Relaxed structures: CdS

The crystal structure of CdS was changed from zinc blende to Pmmn, rocksalt or P3m1. The composition was held, and the atoms and the lattice relaxed within each structure's symmetry.

CdS (Fm-3m), started as Pmmn, relaxed in PBE+D3(BJ) (ABINIT):
{"group": "Fm-3m", "cell": {"a": 5.423}, "sites": [["Cd", "4a", 0, 0, 0], ["S", "4b", 0, 0, 0.5]]}

CdS (P-6m2), unstable to distortion according to a learned potential, relaxed in LDA (VASP):
{"group": "P-6m2", "cell": {"a": 3.687, "c": 3.365}, "sites": [["Cd", "1b", 0, 0, 0.5], ["S", "1e", "2/3", "1/3", 0]]}
